Relaxed structures: Kr

Hydrostatic pressure was applied to Kr. The atoms and the lattice relaxed at each pressure.

Kr (Fm-3m), relaxed in PBEsol+D3 (GPAW):
{"group": "Fm-3m", "cell": {"a": 5.568}, "sites": [["Kr", "4a", 0, 0, 0]]}

Kr (Fm-3m), at 1.5 GPa, relaxed in rVV10 (Quantum ESPRESSO):
{"group": "Fm-3m", "cell": {"a": 5.236}, "sites": [["Kr", "4a", 0, 0, 0]]}

Kr (Fm-3m), at 1.5 GPa, relaxed in PBEsol+D3 (GPAW):
{"group": "Fm-3m", "cell": {"a": 5.227}, "sites": [["Kr", "4a", 0, 0, 0]]}

Kr (Fm-3m), at 3 GPa, relaxed in rVV10 (Quantum ESPRESSO):
{"group": "Fm-3m", "cell": {"a": 5.096}, "sites": [["Kr", "4a", 0, 0, 0]]}

Kr (Fm-3m), at 3 GPa, relaxed in PBEsol+D3 (GPAW):
{"group": "Fm-3m", "cell": {"a": 5.076}, "sites": [["Kr", "4a", 0, 0, 0]]}

Kr (Fm-3m), at 6 GPa, relaxed in PBEsol+D3 (GPAW):
{"group": "Fm-3m", "cell": {"a": 4.891}, "sites": [["Kr", "4a", 0, 0, 0]]}
